Relaxed structures: Li2NbBiO6

A uniaxial stress strained Li2NbBiO6 along [0001]. Positive strain is tensile. Indices refer to the conventional cell of the ordered crystal (R-3). The atoms and the rest of the lattice relaxed, so that the only stress is the imposed one.

Li2NbBiO6 (R-3), -0.75% uniaxial strain along [0001], relaxed in PBEsol (VASP):
{"group": "R-3", "cell": {"a": 5.223, "c": 14.207}, "sites": [["Bi", "3a", 0, 0, 0], ["Li", "6c", 0, 0, 0.2157], ["Nb", "3b", 0, 0, 0.5], ["O", "18f", 0.0035, 0.6357, 0.2436]]}

Li2NbBiO6 (R-3), +0.75% uniaxial strain along [0001], relaxed in PBEsol (VASP):
{"group": "R-3", "cell": {"a": 5.198, "c": 14.422}, "sites": [["Bi", "3a", 0, 0, 0], ["Li", "6c", 0, 0, 0.2121], ["Nb", "3b", 0, 0, 0.5], ["O", "18f", 0.0024, 0.3676, 0.2431]]}

Li2NbBiO6 (R-3), +1.5% uniaxial strain along [0001], relaxed in PBEsol (VASP):
{"group": "R-3", "cell": {"a": 5.186, "c": 14.529}, "sites": [["Bi", "3a", 0, 0, 0], ["Li", "6c", 0, 0, 0.2104], ["Nb", "3b", 0, 0, 0.5], ["O", "18f", 0.0019, 0.3676, 0.2428]]}

Li2NbBiO6 (R-3), +1.5% uniaxial strain along [0001], other dimensions held, relaxed in PBEsol (VASP):
{"group": "R-3", "cell": {"a": 5.211, "c": 14.529}, "sites": [["Bi", "3a", 0, 0, 0], ["Li", "6c", 0, 0, 0.2112], ["Nb", "3b", 0, 0, 0.5], ["O", "18f", 0.0021, 0.369, 0.2427]]}
